Monoclinic Ba3SrPd2O6 from first principles

This crystal was built from Ba2CuO3 (Immm) by replacing 25% of the Ba by Sr in an ordered pattern, then replacing Cu by Pd.

How was it computed?
r2SCAN: meta-GGA DFT (VASP), gave the structure
HSE06: hybrid DFT (VASP), at the r2SCAN geometry
PBEsol: plane-wave DFT (VASP), relaxed for itself

Computing times, on virtual CPUs of a shared Intel Xeon server
Method | k-points | One run
r2SCAN (VASP) | 6×6×6 | not given
r2SCAN (GPAW) | 6×6×6 | 25 min on 8 CPUs
PBEsol (VASP) | 6×6×6 | not given
mBEEF (VASP) | 6×6×6 | not given
HSE06 (VASP) | 4×4×4 | not given
PBEsol+DMFT (w2dynamics) | 6×6×6 | not given
One run is the wall time to compute the 12-atom cell from scratch, at fixed geometry with those k-points, plus any analysis of its bands, orbitals and charges, which differs between methods. DMFT's k-points and times are for primitive cells, which can have fewer atoms, and one run covers its bands and all the iterations of its loop.

Where are the atoms?
{"space_group": "C2 (No. 5)", "abc_angstrom": [5.557, 13.202, 5.557], "angles": [90, 94.02, 90], "sites": [["O", "4c", 0.2722, 0.4932, 0.2723], ["O", "2b", 0, 0.6611, 0.5], ["O", "2a", 0, 0.1553, 0], ["O", "2a", 0, 0.8433, 0], ["O", "2b", 0, 0.3479, 0.5], ["Pd", "2a", 0, 0.9996, 0], ["Pd", "2b", 0, 0.5026, 0.5], ["Sr", "2b", 0, 0.855, 0.5], ["Ba", "2a", 0, 0.355, 0], ["Ba", "2a", 0, 0.6459, 0], ["Ba", "2b", 0, 0.148, 0.5]]}

Ba has 7 O at 2.61 to 2.88 Å; Sr has 7 O at 2.51 to 2.78 Å; Pd has 4 O at 2.04 to 2.09 Å.

What does the calculation predict?
Method | Band gap (eV) | Formation energy (eV/atom) | Volume per atom (Å³) | Harmonic-mean electron mass (m_e)
r2SCAN | 0.50 | −2.254 | 16.94 | 0.552
HSE06 | 1.91 | n/a | n/a | n/a
PBEsol | 0.19 | −2.108 | 16.46 | n/a

In r2SCAN the gap is direct; the valence edge is mainly Pd d and O p; the conduction edge is mainly Pd d. Dynamical mean-field theory (PBEsol+DMFT in w2dynamics; U = 5.2 eV and J = 0.7 eV on Pd d; a static U of 8 eV on O p) describes the paramagnet at 600 K. Such results depend on U and J, and a gap is typically 0.6 eV off. The paramagnet is an insulator, whose states are 61% Pd d just below the gap and 64% just above. It has a gap of about 1.3 eV and no large unscreened d moment.

What is known of its stability?
At 0 K, the machine-learned potential MACE-MPA-0 finds no imaginary vibration in a supercell of 48 atoms.